Computed properties of LaYC4 (P4/mmm)

This crystal was built from YC2 (I4/mmm) by making a 1 + 1 superlattice of Y and La (001) planes.

How was it computed?
The geometry is from PBEsol (VASP, 520 eV cutoff) under symmetry constraints. Single-point runs followed with the hybrid HSE06 (VASP). Values from the machine-learned potential PET-OMat-S and r2SCAN-L (VASP) follow a separate relaxation.

Computing times, on virtual CPUs of a shared Intel Xeon server
Method | k-points | One run
PBEsol (VASP) | 11×11×6 | not given
r2SCAN (Quantum ESPRESSO) | 11×11×6 | 4.6 min on 4 CPUs
r2SCAN-L (VASP) | 11×11×6 | not given
HSE06 (VASP) | 10×10×6 | not given
RPA@r2SCAN (VASP) | n/a | not given
PET-OMat-S | n/a | under 1 s on 1 CPU
One run is the wall time to compute the 6-atom cell from scratch, at fixed geometry with those k-points, plus any analysis of its bands, orbitals and charges, which differs between methods. HSE06 (VASP) takes its exact exchange from every second k-point along each axis. The RPA's time for a cell covers about twenty starts of its program, on the primitive cell and several k-meshes, which count as one run.

The formation energy's elemental references include diamond-cubic C. HSE06 tends to make a metal's bands too wide and its moments too large, so a GGA is often nearer to measurement. r2SCAN-L is an orbital-free form of r2SCAN, which takes the density's Laplacian in place of the kinetic energy density. The density of states is a broadened average over interpolated bands, and can be 20% or more from the value at the Fermi level itself.

Where are the atoms?
The crystal is tetragonal (P4/mmm). Its primitive cell in POSCAR format:
LaYC4
1.0
3.7719 0 0
0 3.7719 0
0 0 6.3491
C La Y
4 1 1
Direct
0 0 0.3983
0.5 0.5 0.8972
0.5 0.5 0.1028
0 0 0.6017
0 0 0
0.5 0.5 0.5

What does the calculation predict?
Property | Method and value
Formation energy (eV/atom) | PBEsol gives −0.142, PET-OMat-S gives −0.226, r2SCAN-L gives −0.390
Volume per atom (Å³) | PBEsol gives 15.05, PET-OMat-S gives 15.60, r2SCAN-L gives 15.47
Bulk modulus (GPa) | PET-OMat-S gives 99
Density of states within 0.4 eV of E_F (states/eV per atom) | PBEsol gives 0.30, HSE06 gives 0.25, r2SCAN-L gives 0.32

It has no band gap in PBEsol, and the states at the Fermi level are mainly C p and Y d. It has none in HSE06 either.

What is known of its stability?
At 0 K, PET-OMat-S finds no imaginary vibration in a supercell of 48 atoms. The RPA's numerical error is about 5 meV per atom in a crystal with a clear gap and 15 in one without, or at times three times that, so it doesn't resolve smaller differences. In RPA@r2SCAN (VASP), at the PBEsol geometry and so with some strain energy, this crystal's formation energy from the elements is −0.282 eV/atom.